Relaxed structures: WMoO6

Hydrostatic pressure was applied to WMoO6. The atoms and the lattice relaxed at each pressure.

WMoO6 (Imma), unstable to distortion according to a learned potential, relaxed in optB88-vdW (CP2K):
{"group": "Imma", "cell": {"a": 7.517, "b": 7.518, "c": 8.037}, "sites": [["Mo", "4e", 0, 0.25, 0.7881], ["O", "4c", 0.25, 0.25, 0.25], ["O", "4d", 0.25, 0.25, 0.75], ["O", "4e", 0, 0.25, 0.0052], ["O", "4e", 0, 0.25, 0.5037], ["O", "8h", 0, 0.0009, 0.2484], ["W", "4e", 0, 0.25, 0.2872]]}

WMoO6 (Imma), at 2 GPa, relaxed in r2SCAN (VASP):
{"group": "Imma", "cell": {"a": 7.47, "b": 7.471, "c": 7.954}, "sites": [["Mo", "4e", 0, 0.25, 0.0379], ["O", "4a", 0, 0, 0], ["O", "4b", 0, 0, 0.5], ["O", "4e", 0, 0.25, 0.2543], ["O", "4e", 0, 0.25, 0.7561], ["O", "8i", 0.2495, 0.25, 0.0017], ["W", "4e", 0, 0.25, 0.5373]]}

WMoO6 (Imma), at 2 GPa, relaxed in PBEsol (GPAW):
{"group": "Imma", "cell": {"a": 7.451, "b": 7.452, "c": 7.909}, "sites": [["Mo", "4e", 0, 0.25, 0.0377], ["O", "4a", 0, 0, 0], ["O", "4b", 0, 0, 0.5], ["O", "4e", 0, 0.25, 0.2545], ["O", "4e", 0, 0.25, 0.7563], ["O", "8i", 0.2495, 0.25, 0.0016], ["W", "4e", 0, 0.25, 0.5373]]}

WMoO6 (Imma), at 2 GPa, relaxed in optB88-vdW (CP2K):
{"group": "Imma", "cell": {"a": 7.499, "b": 7.5, "c": 7.96}, "sites": [["Mo", "4e", 0, 0.25, 0.7876], ["O", "4c", 0.25, 0.25, 0.25], ["O", "4d", 0.25, 0.25, 0.75], ["O", "4e", 0, 0.25, 0.0069], ["O", "4e", 0, 0.25, 0.5055], ["O", "8h", 0, 0.001, 0.248], ["W", "4e", 0, 0.25, 0.2867]]}

WMoO6 (Imma), at 4 GPa, relaxed in r2SCAN (VASP):
{"group": "Imma", "cell": {"a": 7.452, "b": 7.453, "c": 7.892}, "sites": [["Mo", "4e", 0, 0.25, 0.0378], ["O", "4a", 0, 0, 0], ["O", "4b", 0, 0, 0.5], ["O", "4e", 0, 0.25, 0.256], ["O", "4e", 0, 0.25, 0.7577], ["O", "8i", 0.2495, 0.25, 0.0017], ["W", "4e", 0, 0.25, 0.5372]]}

WMoO6 (Imma), at 4 GPa, relaxed in PBEsol (GPAW):
{"group": "Imma", "cell": {"a": 7.431, "b": 7.432, "c": 7.852}, "sites": [["Mo", "4e", 0, 0.25, 0.0378], ["O", "4a", 0, 0, 0], ["O", "4b", 0, 0, 0.5], ["O", "4e", 0, 0.25, 0.2563], ["O", "4e", 0, 0.25, 0.7581], ["O", "8i", 0.2495, 0.25, 0.0016], ["W", "4e", 0, 0.25, 0.5374]]}

WMoO6 (Imma), at 4 GPa, relaxed in optB88-vdW (CP2K):
{"group": "Imma", "cell": {"a": 7.48, "b": 7.481, "c": 7.899}, "sites": [["Mo", "4e", 0, 0.25, 0.7875], ["O", "4c", 0.25, 0.25, 0.25], ["O", "4d", 0.25, 0.25, 0.75], ["O", "4e", 0, 0.25, 0.0087], ["O", "4e", 0, 0.25, 0.5069], ["O", "8h", 0, 0.0008, 0.248], ["W", "4e", 0, 0.25, 0.2865]]}

WMoO6 (Imma), at 6 GPa, relaxed in r2SCAN (VASP):
{"group": "Imma", "cell": {"a": 7.433, "b": 7.434, "c": 7.845}, "sites": [["Mo", "4e", 0, 0.25, 0.0379], ["O", "4a", 0, 0, 0], ["O", "4b", 0, 0, 0.5], ["O", "4e", 0, 0.25, 0.2575], ["O", "4e", 0, 0.25, 0.7591], ["O", "8i", 0.2494, 0.25, 0.0017], ["W", "4e", 0, 0.25, 0.5372]]}

WMoO6 (Imma), at 6 GPa, relaxed in PBEsol (GPAW):
{"group": "Imma", "cell": {"a": 7.41, "b": 7.411, "c": 7.806}, "sites": [["Mo", "4e", 0, 0.25, 0.0381], ["O", "4a", 0, 0, 0], ["O", "4b", 0, 0, 0.5], ["O", "4e", 0, 0.25, 0.2578], ["O", "4e", 0, 0.25, 0.7596], ["O", "8i", 0.2494, 0.25, 0.0016], ["W", "4e", 0, 0.25, 0.5377]]}

WMoO6 (Imma), at 6 GPa, relaxed in optB88-vdW (CP2K):
{"group": "Imma", "cell": {"a": 7.46, "b": 7.461, "c": 7.849}, "sites": [["Mo", "4e", 0, 0.25, 0.7875], ["O", "4c", 0.25, 0.25, 0.25], ["O", "4d", 0.25, 0.25, 0.75], ["O", "4e", 0, 0.25, 0.0101], ["O", "4e", 0, 0.25, 0.5087], ["O", "8h", 0, 0.0008, 0.2481], ["W", "4e", 0, 0.25, 0.2867]]}
